Trigonal Sr5PbS6 from first principles

This crystal was built from SrTe (P63/mmc) by replacing 16.7% of the Sr by Pb in an ordered pattern, then replacing Te by S.

Method
We optimised the atoms and lattice with plane-wave r2SCAN in VASP, keeping the symmetry. For comparison we relaxed it with the hybrid HSE06 (VASP) and PBEsol (VASP).

Computing times, on virtual CPUs of a shared Intel Xeon server
Method | k-points | One run
r2SCAN (VASP) | 4×4×3 | 5 min on 1 CPU
PBEsol (VASP) | 4×4×3 | 2.4 min on 1 CPU
r2SCAN0 (VASP) | 2×2×2 | 2.4 min on 12 CPUs
HSE06 (VASP) | 2×2×2 | 3 min on 8 CPUs
One run is the wall time to compute the 12-atom cell from scratch, at fixed geometry with those k-points, plus any analysis of its bands, orbitals and charges, which differs between methods. Semilocal runs correct the energies, forces and stresses of r2SCAN0 (VASP) and HSE06 (VASP) for a coarse k-mesh, and a single run's time leaves them out.

Spin-orbit coupling is left out of the properties listed below, though the crystal holds Pb. The formation energy's elemental references include the S8 molecule. The HSE06 k-mesh is coarse, which can put its gap about 0.05 eV off.

Structure
The crystal is trigonal (P-31m). Its primitive cell in extended XYZ format, in Å:
12
Lattice="-6.2813 3.6265 0 -6.2813 -3.6265 0 0 0 7.3221" pbc="T T T"
Pb 0 0 0
Sr -4.188 0 0
Sr -8.375 0 0
Sr 0 0 3.661
Sr -4.188 0 3.661
Sr -8.375 0 3.661
S -6.281 -1.196 1.835
S -4.177 2.411 1.835
S -2.104 -1.215 1.835
S -4.177 -2.411 5.487
S -2.104 1.215 5.487
S -6.281 1.196 5.487

Sr has 6 S at 3.02 to 3.04 Å; Pb has 6 S at 3.05 Å.

Properties
Property | r2SCAN | HSE06 | PBEsol
Band gap (eV) | 2.82 | 3.24 | 2.31
Formation energy (eV/atom) | −2.071 | −1.917 | −1.822
Volume per atom (Å³) | 27.80 | 27.69 | 26.88
Mean static permittivity | n/a | n/a | 20.3
Bulk modulus (GPa) | 52 | n/a | 53
Harmonic-mean electron mass (m_e) | 1.006 | 0.999 | n/a

In r2SCAN the gap is indirect; the valence edge is mainly S p and Pb s; the conduction edge is mainly Sr d and Pb p. r2SCAN0 typically makes a semiconductor's gap 0.7 eV too wide. The hybrid r2SCAN0 in the program VASP disagrees on the band gap, giving 4.11 eV.

Stability
At 0 K, PBEsol finds no imaginary vibration at the zone centre.